Crystal record: Mn2SbBr (P3m1)

This crystal was built from Mn2PI (P3m1; itself made from ZnTe by substitution) by replacing I by Br, then replacing P by Sb.

rVV10: plane-wave DFT (our DFT code), gave the structure

Computing times, on virtual CPUs of a shared Intel Xeon (Granite Rapids) server
Method | k-points | One run
rVV10 (our DFT code) | 12×12×6 | 2.3 min on 2 CPUs
TPSS (VASP) | 12×12×6 | not given
HSE06 (our DFT code) | 7×7×3 | 3.5 min on 2 CPUs
One run is the wall time to compute the 4-atom cell from scratch, at fixed geometry with those k-points, plus any analysis of its bands, orbitals and charges, which differs between methods.

A machine-learned potential finds that this structure, once disturbed, distorts and gains at least 148 meV per atom. The density of states is a broadened average over interpolated bands, and can be 20% or more from the value at the Fermi level itself. The formation energy's elemental references include the Br2 molecule and antiferromagnetic fcc Mn. The Fermi velocity is from interpolated bands, which at times puts it 10 to 20% too low. Bulk Mn2SbBr was computed with one antiparallel order, which can lower its symmetry. At its relaxed geometry under rVV10, the parallel order ends about 295 meV per magnetic atom higher, and no other order was tried. The geometry comes from the rVV10 functional, which tends to make lattice constants too large, by up to about 3%.

Trigonal, P3m1 (No. 156), with a = 4.017 Å, c = 7.220 Å
Sb 1b (1/3, 2/3, 0.463)
Mn 1b (1/3, 2/3, 0.096), 1c (2/3, 1/3, 0.279)
Br 1c (2/3, 1/3, 0.912)

Property | rVV10
Formation energy (eV/atom) | 0.027
Volume per atom (Å³) | 25.22
Density of states at E_F (states/eV per atom) | 0.58
Mean Fermi velocity (10⁵ m/s) | 1.4

It has no band gap in rVV10, and the states at the Fermi level are mainly Mn d. LDA in the program VASP has no result, as it relaxes the crystal to another structure.

In rVV10 it is unstable against its elements.